Relaxed structures: In5P3Sb2

In In5P3Sb2, every In atom was replaced by Al or Ga. Each began in the structure of In5P3Sb2, and the atoms and the lattice relaxed within its symmetry.

Al5P3Sb2 (R3m), relaxed in r2SCAN:
{"group": "R3m", "cell": {"a": 4.064, "c": 50.045}, "sites": [["Al", "3a", 0, 0, 0.2026], ["Al", "3a", 0, 0, 0.4002], ["Al", "3a", 0, 0, 0.5977], ["Al", "3a", 0, 0, 0.8076], ["Al", "3a", 0, 0, 0.9927], ["P", "3a", 0, 0, 0.2501], ["P", "3a", 0, 0, 0.6452], ["P", "3a", 0, 0, 0.855], ["Sb", "3a", 0, 0, 0.0458], ["Sb", "3a", 0, 0, 0.4531]]}

Al5P3Sb2 (R3m), relaxed in PBEsol:
{"group": "R3m", "cell": {"a": 4.053, "c": 49.934}, "sites": [["Al", "3a", 0, 0, 0.0075], ["Al", "3a", 0, 0, 0.1922], ["Al", "3a", 0, 0, 0.4024], ["Al", "3a", 0, 0, 0.5998], ["Al", "3a", 0, 0, 0.7974], ["P", "3a", 0, 0, 0.1448], ["P", "3a", 0, 0, 0.3548], ["P", "3a", 0, 0, 0.7499], ["Sb", "3a", 0, 0, 0.5469], ["Sb", "3a", 0, 0, 0.9544]]}

Ga5P3Sb2 (R3m), relaxed in PBEsol:
{"group": "R3m", "cell": {"a": 4.037, "c": 49.587}, "sites": [["Ga", "3a", 0, 0, 0.0072], ["Ga", "3a", 0, 0, 0.1925], ["Ga", "3a", 0, 0, 0.4024], ["Ga", "3a", 0, 0, 0.5996], ["Ga", "3a", 0, 0, 0.7976], ["P", "3a", 0, 0, 0.1453], ["P", "3a", 0, 0, 0.3547], ["P", "3a", 0, 0, 0.7499], ["Sb", "3a", 0, 0, 0.5469], ["Sb", "3a", 0, 0, 0.9539]]}

Ga5P3Sb2 (R3m), held on the lattice of In5P3Sb2, relaxed in r2SCAN:
{"group": "R3m", "cell": {"a": 4.356, "c": 53.594}, "sites": [["Ga", "3a", 0, 0, 0.0073], ["Ga", "3a", 0, 0, 0.1925], ["Ga", "3a", 0, 0, 0.4025], ["Ga", "3a", 0, 0, 0.5997], ["Ga", "3a", 0, 0, 0.7974], ["P", "3a", 0, 0, 0.146], ["P", "3a", 0, 0, 0.3554], ["P", "3a", 0, 0, 0.7506], ["Sb", "3a", 0, 0, 0.5459], ["Sb", "3a", 0, 0, 0.9526]]}

Ga5P3Sb2 (R3m), held on the lattice of In5P3Sb2, relaxed in PBEsol:
{"group": "R3m", "cell": {"a": 4.333, "c": 53.306}, "sites": [["Ga", "3a", 0, 0, 0.0073], ["Ga", "3a", 0, 0, 0.1925], ["Ga", "3a", 0, 0, 0.4025], ["Ga", "3a", 0, 0, 0.5997], ["Ga", "3a", 0, 0, 0.7974], ["P", "3a", 0, 0, 0.1459], ["P", "3a", 0, 0, 0.3554], ["P", "3a", 0, 0, 0.7505], ["Sb", "3a", 0, 0, 0.546], ["Sb", "3a", 0, 0, 0.9527]]}
